Relaxed structures: C14H30Cl2N4O8

Hydrostatic pressure was applied to C14H30Cl2N4O8. The atoms and the lattice relaxed at each pressure.

C14H30Cl2N4O8 (P1), relaxed in rVV10 (our DFT code):
58
Lattice="6.6751 0.0034 0.2059 1.2072 8.5535 -0.1748 0.4564 1.6463 8.3631" pbc="T T T"
H 2.649 5.597 0.131
O 5.134 7.656 0.335
H 1.566 8.12 0.317
C 1.044 4.145 0.372
H 6.638 4.309 0.513
H 0.96 2.067 0.764
H 3.215 2.872 0.86
H 5.189 1.009 1.22
H 1.323 4.209 1.431
H 2.916 8.013 1.444
C 1.838 8.211 1.377
O 4.545 4.767 1.5
H 6.92 6.725 1.804
N 0.376 1.074 1.941
C 5.584 1.307 2.2
H 5.409 2.378 2.334
C 7.692 7.192 2.43
H 1.669 6.388 2.596
H 5.155 8.629 2.744
H 2.065 1.891 2.942
Cl 4.453 4.842 2.966
C 6.093 9.042 3.136
C 1.07 1.493 3.195
O 3.342 3.972 3.435
O 4.177 6.232 3.384
H 0.499 2.329 3.624
O 5.724 4.393 3.569
C 6.945 7.849 3.598
H 3.158 8.161 3.641
C 2.503 8.939 4.045
H 6.294 7.109 4.078
H 4.627 1.126 4.17
N 7.921 8.254 4.694
H 2.466 5.268 4.876
H 2.992 9.342 4.94
H 1.527 7.32 4.98
H 6.972 4.64 5.409
H 7.423 8.847 5.383
N 1.991 5.801 5.613
H 4.099 4.326 6.237
H 3.652 6.907 6.2
C 7.485 5.055 6.286
H 1.693 3.118 6.623
H 6.783 5.767 6.737
C 2.993 6.159 6.658
O 4.224 9.624 6.742
O 5.398 1.511 6.816
O 5.805 7.8 6.815
C 1.077 3.913 7.062
C 3.888 4.973 7.1
Cl 5.546 9.191 7.237
H 4.845 5.387 7.441
H 6.797 3.47 7.575
H 1.648 7.615 7.557
C 2.311 6.801 7.88
H 3.464 3.095 8.167
C 3.282 4.168 8.26
N 1.79 4.364 8.328

C14H30Cl2N4O8 (P1), at 1 GPa, relaxed in rVV10 (our DFT code):
58
Lattice="6.5828 0.0114 0.1994 1.2013 8.3961 -0.1977 0.4478 1.5914 8.2417" pbc="T T T"
H 2.657 5.529 0.082
C 1.036 4.1 0.335
H 1.557 7.946 0.276
O 5.034 7.49 0.375
H 6.541 4.28 0.455
H 0.934 2.022 0.768
H 3.191 2.836 0.86
H 5.085 0.971 1.181
C 1.819 8.045 1.338
H 1.303 4.18 1.396
O 4.485 4.711 1.41
H 2.895 7.846 1.416
H 6.799 6.579 1.762
N 0.358 1.065 1.91
C 5.475 1.301 2.151
H 5.295 2.372 2.25
C 7.573 7.045 2.385
H 1.636 6.231 2.565
H 5.039 8.503 2.712
H 2.035 1.911 2.901
Cl 4.429 4.772 2.877
C 5.987 8.909 3.085
C 1.045 1.504 3.159
O 4.11 6.141 3.319
O 3.368 3.851 3.366
O 5.732 4.366 3.439
C 6.833 7.714 3.549
H 0.466 2.337 3.582
H 3.144 8.029 3.585
H 6.183 6.982 4.04
C 2.482 8.801 3.987
H 4.548 1.168 4.135
N 7.819 8.115 4.634
H 2.447 5.104 4.734
H 1.525 7.159 4.9
H 2.97 9.211 4.879
H 6.87 4.484 5.272
H 7.328 8.698 5.334
N 1.978 5.641 5.471
H 3.651 6.736 6.031
H 4.069 4.15 6.121
C 7.379 4.911 6.144
H 1.674 2.979 6.522
C 2.987 6.004 6.506
H 6.677 5.629 6.581
O 5.751 7.606 6.723
O 4.134 9.395 6.652
O 5.302 1.491 6.779
C 1.059 3.782 6.945
C 3.868 4.818 6.97
Cl 5.457 8.983 7.156
H 4.829 5.228 7.302
H 1.658 7.493 7.374
H 6.684 3.354 7.456
C 2.31 6.678 7.713
H 3.43 2.978 8.089
C 3.253 4.052 8.147
N 1.766 4.257 8.2

C14H30Cl2N4O8 (P1), at 2 GPa, relaxed in rVV10 (VASP):
58
Lattice="6.4897 0.02 0.1884 1.1968 8.2602 -0.2303 0.4335 1.5323 8.1205" pbc="T T T"
H 2.641 5.465 0.058
H 1.56 7.789 0.226
C 1.017 4.042 0.305
H 6.43 4.232 0.404
O 4.978 7.34 0.382
H 0.911 1.969 0.76
H 3.163 2.791 0.847
H 4.997 0.948 1.133
O 4.411 4.644 1.327
C 1.813 7.893 1.289
H 1.272 4.128 1.368
H 2.886 7.693 1.377
H 6.691 6.451 1.705
N 0.353 1.051 1.88
C 5.381 1.297 2.097
H 5.202 2.369 2.17
C 7.464 6.915 2.327
H 1.612 6.092 2.526
H 4.936 8.394 2.65
Cl 4.391 4.697 2.792
H 2.022 1.92 2.859
C 5.889 8.795 3.013
C 1.036 1.509 3.122
O 4.053 6.055 3.247
O 3.361 3.751 3.301
O 5.712 4.316 3.318
H 0.45 2.34 3.537
C 6.729 7.599 3.484
H 3.138 7.911 3.525
C 2.473 8.68 3.922
H 6.077 6.876 3.983
H 4.467 1.203 4.088
H 2.417 4.976 4.597
N 7.722 8 4.559
H 1.52 7.025 4.82
H 2.957 9.095 4.81
H 6.757 4.359 5.124
N 1.952 5.509 5.336
H 7.235 8.577 5.263
H 3.626 6.599 5.884
H 4.033 4.009 5.993
C 7.261 4.788 5.995
H 1.652 2.855 6.393
H 6.557 5.506 6.426
C 2.961 5.874 6.366
O 5.684 7.432 6.588
O 4.024 9.176 6.572
O 5.177 1.471 6.697
C 1.033 3.658 6.809
C 3.837 4.687 6.836
Cl 5.364 8.792 7.045
H 4.799 5.092 7.164
H 1.637 7.371 7.219
H 6.567 3.237 7.311
C 2.283 6.555 7.566
H 3.394 2.864 7.976
C 3.217 3.937 8.017
N 1.733 4.141 8.059

C14H30Cl2N4O8 (P1), at 2 GPa, relaxed in r2SCAN+D3(BJ) (our DFT code):
58
Lattice="6.5006 0.0089 0.2039 1.1819 8.2418 -0.1542 0.4516 1.5996 8.0934" pbc="T T T"
H 2.628 5.446 0.104
C 1.021 4.022 0.345
H 1.537 7.799 0.298
O 4.967 7.336 0.432
H 6.452 4.198 0.461
H 0.908 1.961 0.789
H 3.149 2.794 0.88
H 5.021 0.943 1.141
H 1.279 4.104 1.4
O 4.422 4.62 1.393
H 2.861 7.703 1.439
C 1.794 7.898 1.353
H 6.698 6.447 1.782
N 0.35 1.06 1.87
C 5.4 1.291 2.1
H 5.22 2.356 2.171
C 7.465 6.911 2.398
H 1.603 6.107 2.579
H 4.952 8.372 2.72
H 2.005 1.914 2.845
Cl 4.381 4.69 2.831
C 1.025 1.507 3.105
C 5.897 8.772 3.083
O 3.354 3.783 3.327
O 4.059 6.034 3.253
O 5.665 4.309 3.374
H 0.441 2.329 3.52
C 6.735 7.586 3.549
H 3.097 7.893 3.566
H 6.088 6.863 4.041
C 2.443 8.66 3.967
H 4.489 1.191 4.077
H 2.441 5.044 4.64
N 7.713 7.981 4.616
H 2.931 9.07 4.848
H 1.513 7.017 4.859
H 6.795 4.43 5.177
H 7.228 8.553 5.313
N 1.976 5.574 5.37
H 3.629 6.664 5.921
H 4.038 4.088 6.017
C 7.303 4.853 6.04
H 1.683 2.943 6.408
C 2.971 5.938 6.396
H 6.61 5.568 6.475
O 4.08 9.226 6.607
O 5.21 1.503 6.681
O 5.692 7.497 6.664
C 1.066 3.736 6.826
C 3.843 4.759 6.857
Cl 5.387 8.844 7.092
H 4.799 5.161 7.184
H 1.649 7.413 7.246
H 6.616 3.306 7.334
C 2.294 6.605 7.589
H 3.408 2.942 7.988
C 3.226 4.009 8.028
N 1.757 4.208 8.068

C14H30Cl2N4O8 (P1), at 3 GPa, relaxed in rVV10 (VASP):
58
Lattice="6.4727 0.0041 0.2002 1.174 8.1746 -0.2585 0.4465 1.483 8.0014" pbc="T T T"
H 2.671 5.405 0.04
H 1.506 7.696 0.172
C 1.03 4.001 0.288
H 6.43 4.182 0.392
O 4.89 7.259 0.426
H 0.908 1.932 0.755
H 3.172 2.753 0.825
H 4.958 0.925 1.129
O 4.444 4.567 1.243
C 1.761 7.799 1.234
H 2.832 7.593 1.321
H 1.282 4.087 1.351
H 6.614 6.357 1.672
N 0.336 1.043 1.849
C 5.35 1.284 2.085
H 5.181 2.355 2.142
C 7.393 6.816 2.288
H 1.552 6.005 2.477
H 4.88 8.333 2.647
Cl 4.368 4.646 2.703
H 2.013 1.918 2.811
C 5.846 8.717 2.99
C 1.029 1.508 3.081
O 4.005 6.007 3.122
O 3.327 3.699 3.188
O 5.669 4.283 3.286
H 0.446 2.341 3.496
C 6.678 7.511 3.45
H 3.114 7.829 3.45
C 2.45 8.597 3.85
H 6.023 6.796 3.957
H 4.474 1.22 4.092
H 2.409 4.891 4.46
N 7.69 7.898 4.509
H 1.513 6.93 4.738
H 2.939 9.012 4.733
H 6.749 4.243 5.019
N 1.957 5.415 5.212
H 7.217 8.469 5.228
H 3.649 6.482 5.738
H 4.016 3.881 5.847
C 7.255 4.674 5.886
C 2.982 5.766 6.229
H 1.666 2.759 6.269
H 6.548 5.386 6.317
O 4.016 9.002 6.448
O 5.697 7.285 6.544
O 5.183 1.416 6.677
C 1.049 3.562 6.686
C 3.846 4.567 6.689
H 4.821 4.954 6.999
Cl 5.341 8.643 6.973
H 1.683 7.279 7.087
H 6.568 3.125 7.203
C 2.319 6.455 7.431
H 3.403 2.767 7.861
C 3.231 3.839 7.885
N 1.752 4.051 7.929
